Computed properties of Mo4Pt5Pd (P4/mmm)

This crystal was derived from V4Pt5Pd (P4/mmm) by replacing V by Mo.

Method
We optimised the atoms and lattice with plane-wave r2SCAN in our DFT code, keeping the symmetry. For comparison we relaxed it with the hybrid HSE06 (our DFT code), PBEsol (our DFT code) and the machine-learned potential PET-MAD-S 1.6.

Computing times, on virtual CPUs of a shared AMD EPYC server
Method | k-points | One run
r2SCAN (our DFT code) | 12×12×2 | 87 s on 1 CPU
r2SCAN (VASP) | 12×12×2 | not given
PBEsol (our DFT code) | 12×12×2 | 47 s on 1 CPU
r2SCAN+SOC (our DFT code) | 12×12×2 | 1.8 min on 2 CPUs
MS1 (VASP) | 12×12×2 | not given
HSE06 (our DFT code) | 11×11×2 | 38 s on 8 CPUs
PET-MAD-S 1.6 | n/a | under 1 s on 1 CPU
One run is the wall time to compute the 10-atom cell from scratch, at fixed geometry with those k-points, plus any analysis of its bands, orbitals and charges, which differs between methods.

HSE06 tends to make a metal's bands too wide and its moments too large, so a GGA is often nearer to measurement. The density of states is a broadened average over interpolated bands, and can be 20% or more from the value at the Fermi level itself.

Structure
The crystal is tetragonal (P4/mmm). Its primitive cell in POSCAR format:
Mo4Pt5Pd
1.0
2.7299 0 0
0 2.7299 0
0 0 20.316
Mo Pd Pt
4 1 5
Direct
0 0 0.1967
0 0 0.8033
0 0 0.3991
0 0 0.6009
0 0 0
0.5 0.5 0.5
0.5 0.5 0.1029
0.5 0.5 0.8971
0.5 0.5 0.2985
0.5 0.5 0.7015

Stability
At 0 K, PBEsol finds no imaginary vibration at the zone centre.

Properties
Property | Method and value
Formation energy (eV/atom) | r2SCAN gives −0.277, HSE06 gives −0.288, PBEsol gives −0.290, PET-MAD-S 1.6 gives −0.287
Volume per atom (Å³) | r2SCAN gives 15.14, HSE06 gives 14.93, PBEsol gives 14.88, PET-MAD-S 1.6 gives 15.10
Bulk modulus (GPa) | PBEsol gives 285, PET-MAD-S 1.6 gives 240
Density of states at E_F (states/eV per atom) | r2SCAN gives 0.83, HSE06 gives 0.59, PBEsol gives 0.87
Shear modulus (GPa) | PBEsol gives 141, PET-MAD-S 1.6 gives 115
Debye temperature from elasticity (K) | PBEsol gives 396, PET-MAD-S 1.6 gives 359
Highest phonon at Γ (cm⁻¹) | PBEsol gives 249, PET-MAD-S 1.6 gives 243

It has no band gap in r2SCAN, and the states at the Fermi level are mainly Mo d and Pt d. It has none in HSE06 either.